Relaxed structures: VO2

Films of VO2 with (001) faces were cut to different thicknesses. Each has the bulk's composition, and bare surfaces. The in-plane lattice was held at the bulk's, and all atoms relaxed.

VO2 (P42/mnm), spin-polarized, relaxed in LDA (SIESTA):
{"group": "P4_2/mnm", "cell": {"a": 4.508, "c": 2.77}, "sites": [["O", "4g", 0.2019, 0.7981, 0], ["V", "2b", 0, 0, 0.5]]}

The (001) surface of VO2 (P42/mnm), 4.2 Å film, spin-polarized, relaxed in r2SCAN (VASP):
9
Lattice="4.5445 0 0 0 4.5445 0 0 0 15.8073" pbc="T T F"
O 3.523 1.022 6.52
O 1.022 3.523 6.52
V 2.272 2.272 6.726
V 0 0 7.904
O 1.293 1.293 7.904
O 3.251 3.251 7.904
V 2.272 2.272 9.081
O 3.523 1.022 9.288
O 1.022 3.523 9.288

The (001) surface of VO2 (P42/mnm), 4.2 Å film, spin-polarized, relaxed in LDA (SIESTA):
9
Lattice="4.5082 0 0 0 4.5082 0 0 0 15.8073" pbc="T T F"
O 3.511 0.997 6.566
O 0.997 3.511 6.566
V 2.254 2.254 6.734
V 0 0 7.904
O 1.286 1.286 7.904
O 3.222 3.222 7.904
V 2.254 2.254 9.074
O 3.511 0.997 9.242
O 0.997 3.511 9.242

The (001) surface of VO2 (P42/mnm), 5.6 Å film, spin-polarized, relaxed in r2SCAN (VASP):
12
Lattice="4.5445 0 0 0 4.5445 0 0 0 17.211" pbc="T T F"
O 3.545 1 6.402
O 1 3.545 6.402
V 2.272 2.272 6.808
V 0 0 7.518
O 1.343 1.343 7.968
O 3.201 3.201 7.968
O 3.616 0.929 9.243
O 0.929 3.616 9.243
V 2.272 2.272 9.693
V 0 0 10.403
O 1.272 1.272 10.809
O 3.272 3.272 10.809

The (001) surface of VO2 (P42/mnm), 5.6 Å film, spin-polarized, relaxed in LDA (SIESTA):
12
Lattice="4.5082 0 0 0 4.5082 0 0 0 17.211" pbc="T T F"
O 3.5 1.008 6.43
O 1.008 3.5 6.43
V 2.254 2.254 6.88
V 0 0 7.535
O 1.317 1.317 8.002
O 3.191 3.191 8.002
O 3.571 0.937 9.209
O 0.937 3.571 9.209
V 2.254 2.254 9.676
V 0 0 10.331
O 1.246 1.246 10.781
O 3.263 3.263 10.781

The (001) surface of VO2 (P42/mnm), 7.0 Å film, spin-polarized, relaxed in r2SCAN (VASP) (doubtful):
15
Lattice="4.5445 0 0 0 4.5445 0 0 0 18.6147" pbc="T T F"
O 3.558 0.987 6.488
O 0.987 3.558 6.488
V 2.272 2.272 6.714
V 0 0 7.698
O 1.331 1.331 7.912
O 3.214 3.214 7.912
O 3.628 0.917 9.307
V 2.272 2.272 9.307
O 0.917 3.628 9.307
O 1.331 1.331 10.703
O 3.214 3.214 10.703
V 0 0 10.917
V 2.272 2.272 11.9
O 3.558 0.987 12.127
O 0.987 3.558 12.127

The (001) surface of VO2 (P42/mnm), 7.0 Å film, spin-polarized, relaxed in LDA (SIESTA) (doubtful):
15
Lattice="4.5082 0 0 0 4.5082 0 0 0 18.6147" pbc="T T F"
O 3.511 0.997 6.55
O 0.997 3.511 6.55
V 2.254 2.254 6.859
V 0 0 7.742
O 1.3 1.3 7.98
O 3.208 3.208 7.98
O 3.625 0.883 9.307
V 2.254 2.254 9.307
O 0.883 3.625 9.307
O 1.3 1.3 10.635
O 3.208 3.208 10.635
V 0 0 10.873
V 2.254 2.254 11.756
O 3.511 0.997 12.065
O 0.997 3.511 12.065
